Crystal record: TiNb5Co3Ni3 (Imm2)

TiNb5Co3Ni3 was built from TiNb5Co6 (Immm) by replacing 50% of the Co by Ni in an ordered pattern.

How was it computed?
r2SCAN: meta-GGA DFT (VASP), gave the structure
PBEsol: plane-wave DFT (VASP), relaxed for itself
PET-OMat-S: machine-learned potential, relaxed for itself

Computing times, on virtual CPUs of a shared Intel Xeon server
Method | k-points | One run
r2SCAN (VASP) | 7×7×7 | not given
r2SCAN (GPAW) | 7×7×7 | 20 min on 8 CPUs
PBEsol (VASP) | 7×7×7 | not given
PET-OMat-S | n/a | under 1 s on 1 CPU
One run is the wall time to compute the 12-atom cell from scratch, at fixed geometry with those k-points, plus any analysis of its bands, orbitals and charges, which differs between methods.

A machine-learned potential finds that this structure, once disturbed, distorts and gains at least 8 meV per atom. The properties listed below are for a state with no moment on Co or Ni. The density of states is a broadened average over interpolated bands, and can be 20% or more from the value at the Fermi level itself.

Where are the atoms?
data_TiNb5Co3Ni3
_symmetry_space_group_name_H-M 'Imm2'
_symmetry_Int_Tables_number 44
_cell_length_a 4.212
_cell_length_b 12.027
_cell_length_c 6.57
_cell_angle_alpha 90
_cell_angle_beta 90
_cell_angle_gamma 90
loop_
_atom_site_label
_atom_site_fract_x
_atom_site_fract_y
_atom_site_fract_z
Ti1 0 0 0.9961
Co1 0.5 0 0.1965
Ni1 0 0.5 0.2968
Co2 0 0.1676 0.7899
Ni2 0 0.1643 0.215
Nb1 0 0 0.502
Nb2 0 0.3595 0.9979
Nb3 0 0.3098 0.5014

What does the calculation predict?
Formation energy (eV/atom): r2SCAN gives −0.119, PBEsol gives −0.198, PET-OMat-S gives −0.161
Volume per atom (Å³): r2SCAN gives 13.87, PBEsol gives 13.59, PET-OMat-S gives 14.22
Density of states within 0.4 eV of E_F (states/eV per atom): r2SCAN gives 0.98, PBEsol gives 1.02

It has no band gap in r2SCAN, and the states at the Fermi level are mainly Co d, Nb d and Ni d.

What is known of its stability?
At 0 K, PET-OMat-S finds it unstable, with imaginary vibration at the zone centre (down to 54i cm⁻¹).